Relaxed structures: CaLa2SnN

In CaLa2SnN, one N atom in 6 was replaced by C, P or S. All runs used one cell of 30 atoms, in which the atoms and the lattice relaxed.

CaLa2SnN (P2/m), relaxed in r2SCAN:
{"group": "P2/m", "cell": {"a": 4.951, "b": 5.091, "c": 5.095, "beta": 90.02}, "sites": [["Ca", "1a", 0, 0, 0], ["La", "1e", 0.5, 0.5, 0], ["La", "1g", 0.5, 0, 0.5], ["N", "1d", 0.5, 0, 0], ["Sn", "1f", 0, 0.5, 0.5]]}

CaLa2SnN (P2/m), relaxed in PBEsol:
{"group": "P2/m", "cell": {"a": 4.886, "b": 5.033, "c": 5.035, "beta": 90.01}, "sites": [["Ca", "1a", 0, 0, 0], ["La", "1e", 0.5, 0.5, 0], ["La", "1g", 0.5, 0, 0.5], ["N", "1d", 0.5, 0, 0], ["Sn", "1f", 0, 0.5, 0.5]]}

CaLa2SnN (P2/m), relaxed in r2SCAN+D3(BJ)-ATM:
{"group": "P2/m", "cell": {"a": 4.927, "b": 5.073, "c": 5.077, "beta": 90.02}, "sites": [["Ca", "1a", 0, 0, 0], ["La", "1e", 0.5, 0.5, 0], ["La", "1g", 0.5, 0, 0.5], ["N", "1d", 0.5, 0, 0], ["Sn", "1f", 0, 0.5, 0.5]]}

CaLa2SnN (P2/m), relaxed in HSE06:
{"group": "P2/m", "cell": {"a": 4.936, "b": 5.087, "c": 5.092, "beta": 90.04}, "sites": [["Ca", "1a", 0, 0, 0], ["La", "1e", 0.5, 0.5, 0], ["La", "1g", 0.5, 0, 0.5], ["N", "1d", 0.5, 0, 0], ["Sn", "1f", 0, 0.5, 0.5]]}

C substituting for N in CaLa2SnN (P2/m), 1 in 6, relaxed in r2SCAN:
{"group": "C2/m", "cell": {"a": 14.256, "b": 10.23, "c": 11.17, "beta": 106.83}, "sites": [["C", "2c", 0, 0, 0.5], ["Ca", "4i", 0.0837, 0.5, 0.3337], ["Ca", "4i", 0.0847, 0, 0.3326], ["Ca", "4i", 0.2495, 0.5, 0], ["La", "2a", 0, 0, 0], ["La", "2b", 0, 0.5, 0], ["La", "4h", 0, 0.25, 0.5], ["La", "4i", 0.1658, 0.5, 0.6671], ["La", "4i", 0.1664, 0, 0.667], ["La", "8j", 0.1667, 0.2502, 0.1662], ["N", "2d", 0, 0.5, 0.5], ["N", "4i", 0.164, 0.5, 0.1643], ["N", "4i", 0.1677, 0, 0.1651], ["Sn", "4f", 0.25, 0.25, 0.5], ["Sn", "8j", 0.0838, 0.2505, 0.8344]]}

C substituting for N in CaLa2SnN (P2/m), 1 in 6, relaxed in PBEsol:
{"group": "C2/m", "cell": {"a": 14.08, "b": 10.112, "c": 11.024, "beta": 106.75}, "sites": [["C", "2c", 0, 0, 0.5], ["Ca", "4i", 0.0835, 0.5, 0.3335], ["Ca", "4i", 0.0845, 0, 0.3325], ["Ca", "4i", 0.2495, 0.5, 0], ["La", "2a", 0, 0, 0], ["La", "2b", 0, 0.5, 0], ["La", "4h", 0, 0.2505, 0.5], ["La", "4i", 0.166, 0.5, 0.6671], ["La", "4i", 0.167, 0, 0.6674], ["La", "8j", 0.1668, 0.25, 0.1664], ["N", "2d", 0, 0.5, 0.5], ["N", "4i", 0.1641, 0.5, 0.1645], ["N", "4i", 0.1677, 0, 0.1651], ["Sn", "4f", 0.25, 0.25, 0.5], ["Sn", "8j", 0.0838, 0.2505, 0.8343]]}

C substituting for N in CaLa2SnN (P2/m), 1 in 6, relaxed in r2SCAN+D3(BJ)-ATM:
{"group": "C2/m", "cell": {"a": 14.196, "b": 10.193, "c": 11.119, "beta": 106.77}, "sites": [["C", "2c", 0, 0, 0.5], ["Ca", "4i", 0.0837, 0.5, 0.3337], ["Ca", "4i", 0.0848, 0, 0.3326], ["Ca", "4i", 0.2496, 0.5, 0], ["La", "2a", 0, 0, 0], ["La", "2b", 0, 0.5, 0], ["La", "4h", 0, 0.25, 0.5], ["La", "4i", 0.1658, 0.5, 0.6671], ["La", "4i", 0.1665, 0, 0.667], ["La", "8j", 0.1668, 0.2502, 0.1663], ["N", "2d", 0, 0.5, 0.5], ["N", "4i", 0.164, 0.5, 0.1643], ["N", "4i", 0.1677, 0, 0.1651], ["Sn", "4f", 0.25, 0.25, 0.5], ["Sn", "8j", 0.0838, 0.2505, 0.8344]]}

C substituting for N in CaLa2SnN (P2/m), 1 in 6, relaxed in HSE06:
{"group": "C2/m", "cell": {"a": 14.231, "b": 10.225, "c": 11.142, "beta": 106.69}, "sites": [["C", "2c", 0, 0, 0.5], ["Ca", "4i", 0.0838, 0.5, 0.3338], ["Ca", "4i", 0.0848, 0, 0.3327], ["Ca", "4i", 0.2495, 0.5, 0], ["La", "2a", 0, 0, 0], ["La", "2b", 0, 0.5, 0], ["La", "4h", 0, 0.2499, 0.5], ["La", "4i", 0.1657, 0.5, 0.6671], ["La", "4i", 0.1663, 0, 0.6668], ["La", "8j", 0.1667, 0.2502, 0.1661], ["N", "2d", 0, 0.5, 0.5], ["N", "4i", 0.1639, 0.5, 0.1641], ["N", "4i", 0.1677, 0, 0.1652], ["Sn", "4f", 0.25, 0.25, 0.5], ["Sn", "8j", 0.0838, 0.2505, 0.8343]]}

P substituting for N in CaLa2SnN (P2/m), 1 in 6, relaxed in r2SCAN:
{"group": "C2/m", "cell": {"a": 14.394, "b": 10.365, "c": 11.266, "beta": 106.61}, "sites": [["Ca", "4i", 0.081, 0.5, 0.3292], ["Ca", "4i", 0.0885, 0, 0.3218], ["Ca", "4i", 0.2476, 0.5, 0.9975], ["La", "2a", 0, 0, 0], ["La", "2b", 0, 0.5, 0], ["La", "4h", 0, 0.2669, 0.5], ["La", "4i", 0.1692, 0.5, 0.6702], ["La", "4i", 0.1794, 0, 0.6788], ["La", "8j", 0.165, 0.2489, 0.1618], ["N", "2d", 0, 0.5, 0.5], ["N", "4i", 0.1618, 0.5, 0.1624], ["N", "4i", 0.1688, 0, 0.1629], ["P", "2c", 0, 0, 0.5], ["Sn", "4f", 0.25, 0.25, 0.5], ["Sn", "8j", 0.0845, 0.2509, 0.8344]]}

P substituting for N in CaLa2SnN (P2/m), 1 in 6, relaxed in PBEsol:
{"group": "C2/m", "cell": {"a": 14.213, "b": 10.244, "c": 11.12, "beta": 106.54}, "sites": [["Ca", "4i", 0.0811, 0.5, 0.3294], ["Ca", "4i", 0.0887, 0, 0.3217], ["Ca", "4i", 0.2477, 0.5, 0.9977], ["La", "2a", 0, 0, 0], ["La", "2b", 0, 0.5, 0], ["La", "4h", 0, 0.2667, 0.5], ["La", "4i", 0.1688, 0.5, 0.67], ["La", "4i", 0.1794, 0, 0.6789], ["La", "8j", 0.1652, 0.2489, 0.1622], ["N", "2d", 0, 0.5, 0.5], ["N", "4i", 0.1615, 0.5, 0.1621], ["N", "4i", 0.1689, 0, 0.1625], ["P", "2c", 0, 0, 0.5], ["Sn", "4f", 0.25, 0.25, 0.5], ["Sn", "8j", 0.0842, 0.2504, 0.8341]]}

P substituting for N in CaLa2SnN (P2/m), 1 in 6, relaxed in r2SCAN+D3(BJ)-ATM:
{"group": "C2/m", "cell": {"a": 14.332, "b": 10.326, "c": 11.213, "beta": 106.55}, "sites": [["Ca", "4i", 0.081, 0.5, 0.3293], ["Ca", "4i", 0.0885, 0, 0.3217], ["Ca", "4i", 0.2476, 0.5, 0.9977], ["La", "2a", 0, 0, 0], ["La", "2b", 0, 0.5, 0], ["La", "4h", 0, 0.2667, 0.5], ["La", "4i", 0.1691, 0.5, 0.67], ["La", "4i", 0.1793, 0, 0.6787], ["La", "8j", 0.1651, 0.2489, 0.1619], ["N", "2d", 0, 0.5, 0.5], ["N", "4i", 0.1617, 0.5, 0.1623], ["N", "4i", 0.1688, 0, 0.1627], ["P", "2c", 0, 0, 0.5], ["Sn", "4f", 0.25, 0.25, 0.5], ["Sn", "8j", 0.0844, 0.2508, 0.8343]]}

P substituting for N in CaLa2SnN (P2/m), 1 in 6, relaxed in HSE06:
{"group": "C2/m", "cell": {"a": 14.368, "b": 10.357, "c": 11.243, "beta": 106.48}, "sites": [["Ca", "4i", 0.0812, 0.5, 0.3293], ["Ca", "4i", 0.0886, 0, 0.3219], ["Ca", "4i", 0.2477, 0.5, 0.9975], ["La", "2a", 0, 0, 0], ["La", "2b", 0, 0.5, 0], ["La", "4h", 0, 0.2666, 0.5], ["La", "4i", 0.1691, 0.5, 0.6701], ["La", "4i", 0.1791, 0, 0.6786], ["La", "8j", 0.1649, 0.2488, 0.1616], ["N", "2d", 0, 0.5, 0.5], ["N", "4i", 0.1618, 0.5, 0.1624], ["N", "4i", 0.1689, 0, 0.1632], ["P", "2c", 0, 0, 0.5], ["Sn", "4f", 0.25, 0.25, 0.5], ["Sn", "8j", 0.0844, 0.2508, 0.8343]]}

S substituting for N in CaLa2SnN (P2/m), 1 in 6, relaxed in r2SCAN:
{"group": "C2/m", "cell": {"a": 14.358, "b": 10.335, "c": 11.24, "beta": 106.63}, "sites": [["Ca", "4i", 0.0804, 0.5, 0.3285], ["Ca", "4i", 0.0877, 0, 0.3216], ["Ca", "4i", 0.2478, 0.5, 0.9971], ["La", "2a", 0, 0, 0], ["La", "2b", 0, 0.5, 0], ["La", "4h", 0, 0.2681, 0.5], ["La", "4i", 0.1698, 0.5, 0.6694], ["La", "4i", 0.1805, 0, 0.6796], ["La", "8j", 0.1648, 0.2486, 0.1621], ["N", "2d", 0, 0.5, 0.5], ["N", "4i", 0.163, 0.5, 0.1633], ["N", "4i", 0.168, 0, 0.1639], ["S", "2c", 0, 0, 0.5], ["Sn", "4f", 0.25, 0.25, 0.5], ["Sn", "8j", 0.084, 0.2501, 0.8333]]}

S substituting for N in CaLa2SnN (P2/m), 1 in 6, relaxed in PBEsol:
{"group": "C2/m", "cell": {"a": 14.175, "b": 10.211, "c": 11.094, "beta": 106.58}, "sites": [["Ca", "4i", 0.0808, 0.5, 0.3291], ["Ca", "4i", 0.088, 0, 0.322], ["Ca", "4i", 0.2478, 0.5, 0.9974], ["La", "2a", 0, 0, 0], ["La", "2b", 0, 0.5, 0], ["La", "4h", 0, 0.2672, 0.5], ["La", "4i", 0.1691, 0.5, 0.6692], ["La", "4i", 0.1798, 0, 0.6791], ["La", "8j", 0.1651, 0.2488, 0.1625], ["N", "2d", 0, 0.5, 0.5], ["N", "4i", 0.1628, 0.5, 0.1629], ["N", "4i", 0.1682, 0, 0.1635], ["S", "2c", 0, 0, 0.5], ["Sn", "4f", 0.25, 0.25, 0.5], ["Sn", "8j", 0.0839, 0.2497, 0.8331]]}

S substituting for N in CaLa2SnN (P2/m), 1 in 6, relaxed in r2SCAN+D3(BJ)-ATM:
{"group": "C2/m", "cell": {"a": 14.295, "b": 10.296, "c": 11.187, "beta": 106.58}, "sites": [["Ca", "4i", 0.0804, 0.5, 0.3286], ["Ca", "4i", 0.0877, 0, 0.3216], ["Ca", "4i", 0.2478, 0.5, 0.9972], ["La", "2a", 0, 0, 0], ["La", "2b", 0, 0.5, 0], ["La", "4h", 0, 0.2679, 0.5], ["La", "4i", 0.1696, 0.5, 0.6693], ["La", "4i", 0.1803, 0, 0.6794], ["La", "8j", 0.1649, 0.2487, 0.1622], ["N", "2d", 0, 0.5, 0.5], ["N", "4i", 0.1629, 0.5, 0.1632], ["N", "4i", 0.1681, 0, 0.1638], ["S", "2c", 0, 0, 0.5], ["Sn", "4f", 0.25, 0.25, 0.5], ["Sn", "8j", 0.084, 0.2499, 0.8332]]}

S substituting for N in CaLa2SnN (P2/m), 1 in 6, relaxed in HSE06:
{"group": "C2/m", "cell": {"a": 14.334, "b": 10.325, "c": 11.215, "beta": 106.53}, "sites": [["Ca", "4i", 0.0806, 0.5, 0.3287], ["Ca", "4i", 0.0878, 0, 0.3216], ["Ca", "4i", 0.2479, 0.5, 0.9971], ["La", "2a", 0, 0, 0], ["La", "2b", 0, 0.5, 0], ["La", "4h", 0, 0.2678, 0.5], ["La", "4i", 0.1696, 0.5, 0.6694], ["La", "4i", 0.18, 0, 0.6795], ["La", "8j", 0.1649, 0.2486, 0.1619], ["N", "2d", 0, 0.5, 0.5], ["N", "4i", 0.1631, 0.5, 0.1635], ["N", "4i", 0.1681, 0, 0.1642], ["S", "2c", 0, 0, 0.5], ["Sn", "4f", 0.25, 0.25, 0.5], ["Sn", "8j", 0.084, 0.25, 0.8332]]}
